Crystal record: TaBiV2O10 (Amm2)

TaBiV2O10 was modelled from TaNbV2O10 (Amm2; itself made from Ta2O5 by substitution) by replacing Nb by Bi.

Method
r2SCAN: meta-GGA DFT (our DFT code), gave the structure
G0W0@r2SCAN: many-body GW (VASP), at the r2SCAN geometry
PBEsol: plane-wave DFT (VASP), relaxed for itself

Computing times, on virtual CPUs of a shared AMD EPYC server
Method | k-points | One run
r2SCAN (our DFT code) | 4×4×4 | 74 s on 1 CPU
PBEsol (VASP) | 4×4×4 | not given
r2SCAN (our DFT code, second run) | 4×4×4 | 32 s on 1 CPU
TASK (VASP) | 4×4×4 | not given
HSE06 (VASP) | 2×3×3 | not given
DD-PBE0+SOC (our DFT code) | 2×3×3 | 5.3 min on 2 CPUs
G0W0@r2SCAN (VASP) | 2×3×3 | not given
evGW0@r2SCAN (VASP) | 2×2×2 | not given
One run is the wall time to compute the 14-atom cell from scratch, at fixed geometry with those k-points, plus any analysis of its bands, orbitals and charges, which differs between methods. One run of DD-PBE0+SOC (our DFT code) leaves out the run for its permittivity.

A machine-learned potential finds that this structure, once disturbed, distorts and gains at least 9 meV per atom. The G0W0@r2SCAN gap is rough, as its basis and k-mesh aren't fully converged. Spin-orbit coupling is left out of the properties listed below, though the crystal holds Bi.

Structure
data_TaBiV2O10
_symmetry_space_group_name_H-M 'Amm2'
_symmetry_Int_Tables_number 38
_cell_length_a 6.96
_cell_length_b 6.954
_cell_length_c 9.131
_cell_angle_alpha 90
_cell_angle_beta 90
_cell_angle_gamma 90
loop_
_atom_site_label
_atom_site_fract_x
_atom_site_fract_y
_atom_site_fract_z
O1 0 0 0.9856
O2 0.3051 0 0.1845
O3 0 0.2314 0.3346
O4 0.5 0 0.4901
O5 0.2049 0 0.6896
O6 0.5 0.2773 0.3067
V1 0 0 0.7926
V2 0.5 0 0.2948
Bi1 0 0 0.2073
Ta1 0.5 0 0.6989

Properties
Method | Band gap (eV) | Formation energy (eV/atom) | Volume per atom (Å³) | Harmonic-mean electron mass (m_e)
r2SCAN | 1.59 | −2.050 | 15.78 | n/a
G0W0@r2SCAN | 2.44 | n/a | n/a | n/a
PBEsol | 1.04 | −1.965 | 15.84 | 1.409

In r2SCAN the valence edge is mainly O p; the conduction edge is mainly O p and Bi s. The self-consistent evGW0@r2SCAN in the program VASP gives a band gap of 2.64 eV.

Stability
At 0 K, r2SCAN finds it unstable, with imaginary vibration at the zone centre (down to 52i cm⁻¹).